Relaxed structures: Nb2W2SeTe7

In Nb2W2SeTe7, one Te atom in 21 (site 6 of 7) was replaced by Sb or Bi. All runs used one cell of 36 atoms, in which the atoms and the lattice relaxed.

Nb2W2SeTe7 (P3m1), relaxed in r2SCAN+rVV10 (VASP):
{"group": "P3m1", "cell": {"a": 3.588, "c": 27.926}, "sites": [["Nb", "1c", "2/3", "1/3", 0.1234], ["Nb", "1c", "2/3", "1/3", 0.6333], ["Se", "1a", 0, 0, 0.6898], ["Te", "1a", 0, 0, 0.0569], ["Te", "1a", 0, 0, 0.19], ["Te", "1a", 0, 0, 0.5654], ["Te", "1c", "2/3", "1/3", 0.3124], ["Te", "1c", "2/3", "1/3", 0.4402], ["Te", "1c", "2/3", "1/3", 0.8068], ["Te", "1c", "2/3", "1/3", 0.9347], ["W", "1a", 0, 0, 0.3762], ["W", "1a", 0, 0, 0.8709]]}

Nb2W2SeTe7 (P3m1), relaxed in rev-vdW-DF2 (VASP):
{"group": "P3m1", "cell": {"a": 3.572, "c": 27.638}, "sites": [["Nb", "1c", "2/3", "1/3", 0.1235], ["Nb", "1c", "2/3", "1/3", 0.633], ["Se", "1a", 0, 0, 0.6908], ["Te", "1a", 0, 0, 0.0556], ["Te", "1a", 0, 0, 0.1915], ["Te", "1a", 0, 0, 0.5639], ["Te", "1c", "2/3", "1/3", 0.3105], ["Te", "1c", "2/3", "1/3", 0.4414], ["Te", "1c", "2/3", "1/3", 0.8058], ["Te", "1c", "2/3", "1/3", 0.9367], ["W", "1a", 0, 0, 0.3758], ["W", "1a", 0, 0, 0.8714]]}

Sb substituting for Te (site 6 of 7) in Nb2W2SeTe7 (P3m1), 1 in 21, relaxed in r2SCAN+rVV10 (VASP):
{"group": "P31m", "cell": {"a": 6.202, "c": 27.97}, "sites": [["Nb", "3c", 0, 0.6667, 0.8763], ["Nb", "3c", 0, 0.6711, 0.3668], ["Sb", "1a", 0, 0, 0.4394], ["Se", "1a", 0, 0, 0.3103], ["Se", "2b", "1/3", "2/3", 0.3106], ["Te", "1a", 0, 0, 0.8097], ["Te", "1a", 0, 0, 0.9429], ["Te", "2b", "1/3", "2/3", 0.4348], ["Te", "2b", "1/3", "2/3", 0.8097], ["Te", "2b", "1/3", "2/3", 0.9429], ["Te", "3c", 0, 0.6666, 0.0653], ["Te", "3c", 0, 0.6667, 0.1931], ["Te", "3c", 0, 0.6667, 0.5594], ["Te", "3c", 0, 0.6668, 0.6872], ["W", "1a", 0, 0, 0.1292], ["W", "1a", 0, 0, 0.6233], ["W", "2b", "1/3", "2/3", 0.1292], ["W", "2b", "1/3", "2/3", 0.6234]]}

Sb substituting for Te (site 6 of 7) in Nb2W2SeTe7 (P3m1), 1 in 21, relaxed in rev-vdW-DF2 (VASP):
{"group": "P31m", "cell": {"a": 6.171, "c": 27.665}, "sites": [["Nb", "3c", 0, 0.3303, 0.6328], ["Nb", "3c", 0, 0.3334, 0.1238], ["Sb", "1a", 0, 0, 0.5585], ["Se", "1a", 0, 0, 0.6904], ["Se", "2b", "1/3", "2/3", 0.6905], ["Te", "1a", 0, 0, 0.0557], ["Te", "1a", 0, 0, 0.1918], ["Te", "2b", "1/3", "2/3", 0.0557], ["Te", "2b", "1/3", "2/3", 0.1919], ["Te", "2b", "1/3", "2/3", 0.5634], ["Te", "3c", 0, 0.3331, 0.4424], ["Te", "3c", 0, 0.3332, 0.3114], ["Te", "3c", 0, 0.3333, 0.8055], ["Te", "3c", 0, 0.3334, 0.9364], ["W", "1a", 0, 0, 0.3769], ["W", "1a", 0, 0, 0.871], ["W", "2b", "1/3", "2/3", 0.3768], ["W", "2b", "1/3", "2/3", 0.871]]}

Bi substituting for Te (site 6 of 7) in Nb2W2SeTe7 (P3m1), 1 in 21, relaxed in r2SCAN+rVV10 (VASP):
{"group": "P31m", "cell": {"a": 6.194, "c": 28.155}, "sites": [["Bi", "1a", 0, 0, 0.5575], ["Nb", "3c", 0, 0.3306, 0.6358], ["Nb", "3c", 0, 0.3333, 0.123], ["Se", "1a", 0, 0, 0.6908], ["Se", "2b", "1/3", "2/3", 0.6917], ["Te", "1a", 0, 0, 0.0568], ["Te", "1a", 0, 0, 0.1892], ["Te", "2b", "1/3", "2/3", 0.0568], ["Te", "2b", "1/3", "2/3", 0.1892], ["Te", "2b", "1/3", "2/3", 0.5677], ["Te", "3c", 0, 0.333, 0.3113], ["Te", "3c", 0, 0.3332, 0.8081], ["Te", "3c", 0, 0.3334, 0.9352], ["Te", "3c", 0, 0.334, 0.4384], ["W", "1a", 0, 0, 0.3749], ["W", "1a", 0, 0, 0.8717], ["W", "2b", "1/3", "2/3", 0.3747], ["W", "2b", "1/3", "2/3", 0.8717]]}

Bi substituting for Te (site 6 of 7) in Nb2W2SeTe7 (P3m1), 1 in 21, relaxed in rev-vdW-DF2 (VASP):
{"group": "P31m", "cell": {"a": 6.157, "c": 27.947}, "sites": [["Bi", "1a", 0, 0, 0.5557], ["Nb", "3c", 0, 0.6666, 0.1229], ["Nb", "3c", 0, 0.669, 0.6362], ["Se", "1a", 0, 0, 0.6927], ["Se", "2b", "1/3", "2/3", 0.6934], ["Te", "1a", 0, 0, 0.0554], ["Te", "1a", 0, 0, 0.1904], ["Te", "2b", "1/3", "2/3", 0.0554], ["Te", "2b", "1/3", "2/3", 0.1905], ["Te", "2b", "1/3", "2/3", 0.5666], ["Te", "3c", 0, 0.6658, 0.4392], ["Te", "3c", 0, 0.6666, 0.9371], ["Te", "3c", 0, 0.6668, 0.8072], ["Te", "3c", 0, 0.667, 0.3092], ["W", "1a", 0, 0, 0.3743], ["W", "1a", 0, 0, 0.8722], ["W", "2b", "1/3", "2/3", 0.3741], ["W", "2b", "1/3", "2/3", 0.8721]]}
